Relaxed structures: Sn3S2Se4

In a sheet of Sn3S2Se4, every Sn atom was replaced by Ti, V or Ge. Each began in the structure of Sn3S2Se4, and the atoms and the in-plane lattice relaxed within its symmetry.

A sheet of Sn3S2Se4, relaxed in PBEsol (GPAW):
9
Lattice="9.9043 0.0021 0 -0.7097 3.6795 0 0 0 16.2103" pbc="T T F"
Se 4.952 2.863 6.484
S 2.09 0.403 6.661
S 8.516 1.643 6.669
Sn 0.003 0.001 8.121
Sn 6.385 1.231 8.09
Sn 2.809 2.45 8.096
Se 4.25 0.82 9.683
Se 0.711 2.045 9.721
Se 7.064 3.271 9.703

A sheet of Ti3S2Se4, relaxed in PBEsol (GPAW):
9
Lattice="9.0661 0.0049 0 -0.6485 3.3625 0 0 0 16.1601" pbc="T T F"
Se 4.521 2.616 6.504
S 1.932 0.373 6.697
S 7.788 1.502 6.696
Ti 0.005 0.001 8.046
Ti 5.855 1.129 8.052
Ti 2.561 2.238 8.056
Se 3.896 0.751 9.641
Se 0.642 1.868 9.674
Se 6.472 2.992 9.656

A sheet of V3S2Se4, spin-polarized, relaxed in PBEsol (GPAW):
9
Lattice="8.5463 0.0074 0 -0.6103 3.1642 0 0 0 16.1296" pbc="T T F"
Se 4.257 2.462 6.487
S 1.81 0.349 6.621
S 7.368 1.421 6.625
V 5.581 1.076 8.029
V 0.014 0.003 8.057
V 2.341 2.093 8.059
Se 3.678 0.709 9.618
Se 0.592 1.755 9.71
Se 6.102 2.818 9.676

A sheet of Ge3S2Se4, relaxed in PBEsol (GPAW):
9
Lattice="9.2945 0.0102 0 -0.6629 3.437 0 0 0 16.0688" pbc="T T F"
Se 4.653 2.68 6.505
S 1.951 0.376 6.661
S 7.981 1.539 6.674
Ge 0.001 0 8.032
Ge 6 1.157 8.044
Ge 2.625 2.289 8.022
Se 3.985 0.769 9.533
Se 0.675 1.913 9.568
Se 6.654 3.066 9.565

A sheet of V3S2Se4, held on the lattice of Sn3S2Se4, spin-polarized, relaxed in PBEsol (GPAW):
9
Lattice="9.9017 0 0 -0.7103 3.6827 0 0 0 16.2103" pbc="T T F"
S 8.644 1.667 6.805
S 1.985 0.383 6.856
Se 5.038 2.881 7.046
V 6.806 1.313 8.011
V 0.027 0.005 8.074
V 2.384 2.37 8.131
Se 4.126 0.796 9.153
Se 7.17 3.293 9.529
Se 0.585 2.023 9.624
